Monoclinic K7Li5Sb4O16 from first principles

This crystal was modelled from Ag3SbO4 (P4122) by replacing 58.3% of the Ag by Na in an ordered pattern, then replacing Na by K, then replacing Ag by Li.

Structure relaxed by PBEsol in a DFT program. Also run on that structure: the hybrid HSE06. Relaxed separately: the machine-learned potential SevenNet-0.

Computing times, on virtual CPUs of a shared AMD EPYC server
Method | k-points | One run
PBEsol | 3×3×2 | 66 s on 1 CPU
r2SCAN | 3×3×2 | 55 s on 1 CPU
r2SCANh | 2×2×1 | 62 s on 2 CPUs
HSE06 | 3×3×2 | 2.6 min on 2 CPUs
SevenNet-0 | n/a | under 1 s on 1 CPU
One run is the wall time to compute the 32-atom cell from scratch, at fixed geometry with those k-points, plus any analysis of its bands, orbitals and charges, which differs between methods. Semilocal runs correct the energies, forces and stresses of HSE06 for a coarse k-mesh, and a single run's time leaves them out.

Spin-orbit coupling is left out of the properties listed below, though the crystal holds Sb. The HSE06 k-mesh is coarse, which can put its gap about 0.05 eV off.

Monoclinic, P2 (No. 3), with a = 7.379 Å, b = 6.806 Å, c = 9.135 Å, β = 91.4°
O 2e (0.100, 0.277, 0.696), 2e (0.307, 0.066, 0.052), 2e (0.109, 0.706, 0.763), 2e (0.308, 0.934, 0.469), 2e (0.696, 0.465, 0.034), 2e (0.527, 0.273, 0.227), 2e (0.302, 0.525, 0.520), 2e (0.511, 0.707, 0.278)
K 1a (0, 0.260, 0), 1b (0, 0.766, 1/2), 1a (0, 0.831, 0), 1c (1/2, 0.769, 0), 2e (0.211, 0.490, 0.246), 1d (1/2, 0.230, 1/2)
Li 2e (0.230, 0.004, 0.691), 2e (0.364, 0.996, 0.256), 1b (0, 0.284, 1/2)
Sb 1c (1/2, 0.250, 0), 2e (0.723, 0.491, 0.259), 1d (1/2, 0.738, 1/2)

At 0 K, r2SCAN in a DFT program finds it unstable, with imaginary vibration at the zone centre (down to 48i cm⁻¹).

Band gap (eV): PBEsol gives 2.35, HSE06 gives 4.02
Formation energy (eV/atom): PBEsol gives −1.651, SevenNet-0 gives −1.645
Volume per atom (Å³): PBEsol gives 14.33, SevenNet-0 gives 15.20
Harmonic-mean electron mass (m_e): PBEsol gives 0.454, HSE06 gives 0.458

In PBEsol the gap is indirect; the valence edge is mainly O p.